Relaxed structures: ZrPdSi

The amount of Bi in ZrPdSi was varied, by putting it in place of one Zr atom in cells of 24 and 12 atoms. In each cell the atoms and the lattice relaxed.

Bi substituting for Zr in ZrPdSi (Pnma), 12.5% Bi, relaxed in r2SCAN (our DFT code):
24
Lattice="-6.6633 3.9535 -0.0126 6.6633 3.9535 0.0126 -0.0146 -3.9535 -7.6565" pbc="T T T"
Pd -2.399 0.988 -7.203
Pd 4.324 0.988 -7.13
Si -4.912 0.988 -6.704
Si 1.742 0.988 -6.716
Zr -0.153 -1.025 -6.251
Zr -0.153 3.002 -6.251
Zr 3.153 2.93 -5.232
Zr -3.51 3 -5.245
Si -1.527 0.988 -4.911
Si 5.069 0.988 -4.734
Pd 0.895 0.988 -4.332
Pd 0.971 4.942 -4.275
Pd -0.986 -1.01 -3.333
Pd -0.986 2.987 -3.333
Si 1.501 2.881 -2.909
Si -5.162 3.049 -2.921
Bi -3.152 0.988 -2.577
Zr 3.47 0.988 -2.443
Zr 0.183 4.942 -1.372
Zr 0.154 0.988 -1.341
Si -1.71 3.012 -0.855
Si 4.954 2.918 -0.843
Pd 2.361 2.914 -0.477
Pd -4.302 3.016 -0.489

Bi substituting for Zr in ZrPdSi (Pnma), 12.5% Bi, relaxed in PBEsol (our DFT code):
24
Lattice="-6.6052 3.9259 -0.0118 6.6052 3.9259 0.0118 -0.0137 -3.9259 -7.6095" pbc="T T T"
Pd -2.377 0.981 -7.161
Pd 4.283 0.981 -7.095
Si -4.864 0.981 -6.657
Si 1.73 0.981 -6.676
Zr -0.155 -1.018 -6.22
Zr -0.155 2.981 -6.22
Zr 3.126 2.911 -5.191
Zr -3.479 2.978 -5.203
Si -1.512 0.981 -4.881
Si 5.03 0.981 -4.711
Pd 0.896 0.981 -4.307
Pd 0.963 4.907 -4.245
Pd -0.978 -0.998 -3.32
Pd -0.978 2.961 -3.32
Si 1.487 2.862 -2.885
Si -5.118 3.027 -2.897
Bi -3.12 0.981 -2.543
Zr 3.443 0.981 -2.436
Zr 0.179 4.907 -1.363
Zr 0.155 0.981 -1.328
Si -1.7 2.991 -0.857
Si 4.905 2.898 -0.846
Pd 2.341 2.899 -0.47
Pd -4.265 2.99 -0.482

Bi substituting for Zr in ZrPdSi (Pnma), 12.5% Bi, relaxed in optPBE-vdW (VASP):
24
Lattice="-6.7045 3.9839 -0.0141 6.7045 3.9839 0.0141 -0.0163 -3.9839 -7.7319" pbc="T T T"
Pd -2.411 0.996 -7.281
Pd 4.357 0.996 -7.202
Si -4.955 0.996 -6.766
Si 1.741 0.996 -6.783
Zr -0.161 -1.035 -6.31
Zr -0.161 3.026 -6.31
Zr -3.539 3.021 -5.298
Zr 3.165 2.954 -5.284
Si -1.551 0.996 -4.969
Si 5.084 0.996 -4.784
Pd 0.903 0.996 -4.385
Pd 0.985 4.98 -4.315
Pd -1.003 -1.018 -3.36
Pd -1.003 3.01 -3.36
Si -5.189 3.08 -2.951
Si 1.516 2.896 -2.937
Bi -3.165 0.996 -2.586
Zr 3.496 0.996 -2.469
Zr 0.163 0.996 -1.352
Zr 0.196 4.98 -1.388
Si -1.699 3.038 -0.863
Si 5.005 2.938 -0.849
Pd 2.368 2.936 -0.484
Pd -4.337 3.04 -0.498

Bi substituting for Zr in ZrPdSi (Pnma), 12.5% Bi, relaxed in r2SCAN+D3(BJ) (our DFT code):
24
Lattice="-6.6241 3.9314 -0.0125 6.6241 3.9314 0.0125 -0.0144 -3.9314 -7.62" pbc="T T T"
Pd -2.384 0.983 -7.168
Pd 4.297 0.983 -7.098
Si -4.882 0.983 -6.67
Si 1.731 0.983 -6.682
Zr -0.154 -1.018 -6.225
Zr -0.154 2.984 -6.225
Zr 3.134 2.915 -5.203
Zr -3.49 2.982 -5.216
Si -1.519 0.983 -4.886
Si 5.04 0.983 -4.715
Pd 0.892 0.983 -4.31
Pd 0.965 4.914 -4.255
Pd -0.982 -1.003 -3.318
Pd -0.982 2.969 -3.318
Si 1.494 2.867 -2.892
Si -5.13 3.03 -2.904
Bi -3.133 0.983 -2.563
Zr 3.453 0.983 -2.434
Zr 0.184 4.914 -1.364
Zr 0.153 0.983 -1.334
Si -1.701 2.995 -0.855
Si 4.923 2.902 -0.843
Pd 2.347 2.901 -0.475
Pd -4.277 2.996 -0.488

Bi substituting for Zr in ZrPdSi (Pnma), 12.5% Bi, relaxed in HSE06 (our DFT code):
24
Lattice="-6.6507 3.9423 -0.0126 6.6507 3.9423 0.0126 -0.0146 -3.9423 -7.6389" pbc="T T T"
Pd -2.395 0.986 -7.193
Pd 4.312 0.986 -7.123
Si -4.913 0.986 -6.684
Si 1.726 0.986 -6.693
Zr -0.153 -1.021 -6.232
Zr -0.153 2.993 -6.232
Zr 3.149 2.921 -5.23
Zr -3.502 2.993 -5.243
Si -1.534 0.986 -4.9
Si 5.054 0.986 -4.73
Pd 0.889 0.986 -4.316
Pd 0.979 4.928 -4.258
Pd -0.984 -1.011 -3.324
Pd -0.984 2.982 -3.324
Si 1.503 2.871 -2.904
Si -5.148 3.042 -2.917
Bi -3.148 0.986 -2.563
Zr 3.466 0.986 -2.438
Zr 0.187 4.928 -1.37
Zr 0.155 0.986 -1.338
Si -1.697 3.003 -0.851
Si 4.954 2.91 -0.839
Pd 2.356 2.906 -0.477
Pd -4.294 3.007 -0.49

Bi substituting for Zr in ZrPdSi (Pnma), 12.5% Bi, relaxed in LDA (SIESTA):
24
Lattice="-6.5664 3.9052 -0.0128 6.5664 3.9052 0.0128 -0.0147 -3.9052 -7.5701" pbc="T T T"
Pd -2.368 0.976 -7.124
Pd 4.258 0.976 -7.056
Si -4.845 0.976 -6.622
Si 1.714 0.976 -6.648
Zr -0.156 -1.013 -6.183
Zr -0.156 2.966 -6.183
Zr 3.106 2.894 -5.171
Zr -3.46 2.963 -5.183
Si -1.507 0.976 -4.857
Si 4.992 0.976 -4.684
Pd 0.891 0.976 -4.29
Pd 0.953 4.881 -4.223
Pd -0.972 -0.993 -3.302
Pd -0.972 2.946 -3.302
Si 1.484 2.844 -2.87
Si -5.083 3.014 -2.883
Bi -3.101 0.976 -2.524
Zr 3.422 0.976 -2.419
Zr 0.177 4.881 -1.36
Zr 0.156 0.976 -1.325
Si 4.886 2.883 -0.837
Si -1.68 2.975 -0.849
Pd 2.326 2.88 -0.467
Pd -4.241 2.978 -0.479

Bi substituting for Zr in ZrPdSi (Pnma), 25% Bi, relaxed in r2SCAN (our DFT code):
12
Lattice="0 -3.9594 0 -6.7616 0 -0.0484 -0.0557 0 -7.715" pbc="T T T"
Pd -2.386 -2.97 -7.228
Si -4.995 -2.97 -6.784
Zr -0.151 -0.99 -6.282
Zr -3.575 -0.99 -5.324
Si -1.569 -2.97 -4.921
Pd -5.829 -2.97 -4.395
Pd -1.073 -0.99 -3.35
Si -5.392 -0.99 -3.009
Bi -3.272 -2.97 -2.609
Zr -6.588 -2.97 -1.386
Si -1.678 -0.99 -0.792
Pd -4.395 -0.99 -0.498

Bi substituting for Zr in ZrPdSi (Pnma), 25% Bi, relaxed in PBEsol (our DFT code):
12
Lattice="0 -3.9328 0 -6.6978 0 -0.0418 -0.0481 0 -7.6668" pbc="T T T"
Pd -2.37 -2.95 -7.188
Si -4.942 -2.95 -6.737
Zr -0.147 -0.983 -6.25
Zr -3.535 -0.983 -5.283
Si -1.546 -2.95 -4.894
Pd -5.762 -2.95 -4.359
Pd -1.064 -0.983 -3.338
Si -5.338 -0.983 -2.973
Bi -3.224 -2.95 -2.571
Zr -6.527 -2.95 -1.368
Si -1.675 -0.983 -0.796
Pd -4.346 -0.983 -0.495

Bi substituting for Zr in ZrPdSi (Pnma), 25% Bi, relaxed in optPBE-vdW (VASP):
12
Lattice="0 -3.9969 0 -6.8075 0 -0.0387 -0.0445 0 -7.7896" pbc="T T T"
Pd -2.392 -2.998 -7.306
Si -5.032 -2.998 -6.841
Zr -0.14 -0.999 -6.337
Zr -3.594 -0.999 -5.382
Si -1.58 -2.998 -4.979
Pd -5.84 -2.998 -4.431
Pd -1.099 -0.999 -3.375
Si -5.436 -0.999 -3.025
Bi -3.276 -2.998 -2.605
Zr -6.623 -2.998 -1.39
Si -1.661 -0.999 -0.793
Pd -4.439 -0.999 -0.505

Bi substituting for Zr in ZrPdSi (Pnma), 25% Bi, relaxed in r2SCAN+D3(BJ) (our DFT code):
12
Lattice="0 -3.9366 0 -6.7166 0 -0.0482 -0.0554 0 -7.6781" pbc="T T T"
Pd -2.377 -2.952 -7.195
Si -4.962 -2.952 -6.75
Zr -0.153 -0.984 -6.256
Zr -3.554 -0.984 -5.291
Si -1.562 -2.952 -4.898
Pd -5.795 -2.952 -4.373
Pd -1.062 -0.984 -3.336
Si -5.345 -0.984 -2.989
Bi -3.244 -2.952 -2.594
Zr -6.543 -2.952 -1.378
Si -1.673 -0.984 -0.796
Pd -4.361 -0.984 -0.501

Bi substituting for Zr in ZrPdSi (Pnma), 25% Bi, relaxed in HSE06 (our DFT code):
12
Lattice="0 -3.9431 0 -6.7463 0 -0.049 -0.0563 0 -7.7073" pbc="T T T"
Pd -2.383 -2.957 -7.23
Si -4.993 -2.957 -6.773
Zr -0.156 -0.986 -6.274
Zr -3.562 -0.986 -5.331
Si -1.57 -2.957 -4.921
Pd -5.805 -2.957 -4.388
Pd -1.078 -0.986 -3.342
Si -5.382 -0.986 -3.003
Bi -3.257 -2.957 -2.598
Zr -6.57 -2.957 -1.385
Si -1.675 -0.986 -0.794
Pd -4.384 -0.986 -0.499

Bi substituting for Zr in ZrPdSi (Pnma), 25% Bi, relaxed in LDA (SIESTA):
12
Lattice="0 -3.9153 0 -6.662 0 -0.0397 -0.0456 0 -7.624" pbc="T T T"
Pd -2.361 -2.936 -7.145
Si -4.921 -2.936 -6.702
Zr -0.142 -0.979 -6.209
Zr -3.515 -0.979 -5.263
Si -1.536 -2.936 -4.867
Pd -5.73 -2.936 -4.335
Pd -1.056 -0.979 -3.322
Si -5.306 -0.979 -2.949
Bi -3.199 -2.936 -2.549
Zr -6.496 -2.936 -1.364
Si -1.655 -0.979 -0.785
Pd -4.328 -0.979 -0.493
